Trigonal LaCo12B6 from first principles

The starting structure is Materials Project mp-1106274.

Method
VASP relaxed the atoms and the lattice in PBE, with PBE PAW potentials (B, Co, La), a 520 eV cutoff, Gaussian smearing of 0.1 eV and 5×5×5 k-points along the computed cell's own vectors. The spins are collinear and spin–orbit coupling is left out, so no moment has an orbital part. An atom's moment is the part within a sphere round it, so the atoms' moments needn't add up to the cell's. In a test, such moments on V to Ni lay typically 0.2 to 0.4 μB from measured ordered moments. In a test, a search of spin orders like the one below ended with antiparallel spins for three in four known antiferromagnets, and with parallel ones for seven in eight ferromagnets.

Computing times, on virtual CPUs of a shared server
Method | k-points | Work | Runs | Total CPU time
PBE (VASP) | 5×5×5 | 1 cell of 19 atoms, relaxed | 4 | 3.7 h
A total includes any relaxation, mostly from another method's geometry, and further runs for band edges, spin states, other properties or references, whose cells and meshes can differ.

The PBE formation energy is against the pure elements, each relaxed by the same method, and has no fitted corrections. In a test on known compounds, such values lay typically 0.05 eV per atom from measured enthalpies, and over 0.18 in one case of ten. It doesn't show whether the crystal is stable against other compounds.

Structure
The crystal is trigonal (R-3m). Its 19-atom cell in extended XYZ format, in Å:
19
Lattice="4.7241 2.7275 2.4816 -4.7241 2.7275 2.4816 0 -5.4549 2.4816" pbc="T T T"
B -2.073 -1.197 4.639
B 2.073 -1.197 4.639
B 0 2.393 4.639
B 2.073 1.197 2.806
B -2.073 1.197 2.806
B 0 -2.393 2.806
Co 1.73 2.996 3.722
Co -3.459 0 3.722
Co 1.73 -2.996 3.722
Co 3.459 0 3.722
Co -1.73 2.996 3.722
Co -1.73 -2.996 3.722
Co 1.287 0.743 4.696
Co -1.287 0.743 4.696
Co 0 -1.486 4.696
Co -1.287 -0.743 2.748
Co 1.287 -0.743 2.748
Co 0 1.486 2.748
La 0 0 0

Spin moments in μB, in the same order of atoms:
PBE: −0.04 −0.04 −0.04 −0.04 −0.04 −0.04 0.35 0.35 0.35 0.35 0.35 0.35 0.89 0.89 0.89 0.89 0.89 0.89 −0.07

Results
Property | Method and value
Net spin moment of the 19-atom cell | PBE gives 6.89 μB
Formation energy | PBE gives −0.350 eV/atom
Volume | PBE gives 10.10 Å³ per atom

In PBE the state given has parallel spins, and no gap or one of under 0.1 eV. Its spins started with sizes of 2.5 μB on Co. The crystal was first relaxed from a start with parallel spins, and two other patterns of signs were then tried at that geometry. The first state is the one given. The nearest other had antiparallel spins that cancel, and lay 24 meV per atom of Co above it. An order that wasn't tried may lie lower. The relaxation kept the symmetry of the atoms and their starting spins. Any distortions of under 0.02 Å were then averaged out.